Relaxed structures: Ti7NiSi8

In Ti7NiSi8, every Ni atom was replaced by Co, Pd or Ir. Each began in the structure of Ti7NiSi8, and the atoms and the lattice relaxed within its symmetry.

Ti7IrSi8 (Pm), relaxed in PBEsol (VASP):
{"group": "Pm", "cell": {"a": 6.314, "b": 3.694, "c": 9.824, "beta": 90.75}, "sites": [["Ir", "1b", 0.8222, 0.5, 0.5625], ["Si", "1a", 0.0316, 0, 0.6716], ["Si", "1a", 0.0454, 0, 0.1781], ["Si", "1a", 0.542, 0, 0.0738], ["Si", "1a", 0.5568, 0, 0.572], ["Si", "1b", 0.4516, 0.5, 0.9275], ["Si", "1b", 0.4616, 0.5, 0.4283], ["Si", "1b", 0.9497, 0.5, 0.821], ["Si", "1b", 0.9601, 0.5, 0.3263], ["Ti", "1a", 0.1693, 0, 0.9289], ["Ti", "1a", 0.1872, 0, 0.4364], ["Ti", "1a", 0.6706, 0, 0.8177], ["Ti", "1a", 0.6805, 0, 0.3164], ["Ti", "1b", 0.3218, 0.5, 0.6844], ["Ti", "1b", 0.326, 0.5, 0.1883], ["Ti", "1b", 0.8235, 0.5, 0.0667]]}
